Relaxed structures: LuPt2Si2

In LuPt2Si2, every Lu atom was replaced by Y, La, Gd or Er. Each began in the structure of LuPt2Si2, and the atoms and the lattice relaxed within its symmetry.

LuPt2Si2 (I4/mmm), unstable to distortion according to a learned potential, relaxed in PBEsol (our DFT code):
{"group": "I4/mmm", "cell": {"a": 4.102, "c": 9.788}, "sites": [["Lu", "2a", 0, 0, 0], ["Pt", "4d", 0, 0.5, 0.25], ["Si", "4e", 0, 0, 0.3838]]}

LuPt2Si2 (I4/mmm), unstable to distortion according to a learned potential, relaxed in PBE (CP2K):
{"group": "I4/mmm", "cell": {"a": 4.178, "c": 9.772}, "sites": [["Lu", "2a", 0, 0, 0], ["Pt", "4d", 0, 0.5, 0.25], ["Si", "4e", 0, 0, 0.3827]]}

YPt2Si2 (I4/mmm), unstable to distortion according to a learned potential, relaxed in PBEsol (our DFT code):
{"group": "I4/mmm", "cell": {"a": 4.122, "c": 9.88}, "sites": [["Pt", "4d", 0, 0.5, 0.25], ["Si", "4e", 0, 0, 0.3829], ["Y", "2a", 0, 0, 0]]}

LaPt2Si2 (I4/mmm), relaxed in PBE (CP2K):
{"group": "I4/mmm", "cell": {"a": 4.306, "c": 10.039}, "sites": [["La", "2a", 0, 0, 0], ["Pt", "4d", 0, 0.5, 0.25], ["Si", "4e", 0, 0, 0.3771]]}

GdPt2Si2 (I4/mmm), spin-polarized, unstable to distortion according to a learned potential, relaxed in PBEsol (our DFT code):
{"group": "I4/mmm", "cell": {"a": 4.131, "c": 9.919}, "sites": [["Gd", "2a", 0, 0, 0], ["Pt", "4d", 0, 0.5, 0.25], ["Si", "4e", 0, 0, 0.3826]]}

ErPt2Si2 (I4/mmm), spin-polarized, unstable to distortion according to a learned potential, relaxed in PBEsol (our DFT code):
{"group": "I4/mmm", "cell": {"a": 4.109, "c": 9.92}, "sites": [["Er", "2a", 0, 0, 0], ["Pt", "4d", 0, 0.5, 0.25], ["Si", "4e", 0, 0, 0.383]]}

LaPt2Si2 (I4/mmm), held on the lattice of LuPt2Si2, relaxed in PBEsol (our DFT code):
{"group": "I4/mmm", "cell": {"a": 4.102, "c": 9.788}, "sites": [["La", "2a", 0, 0, 0], ["Pt", "4d", 0, 0.5, 0.25], ["Si", "4e", 0, 0, 0.3823]]}
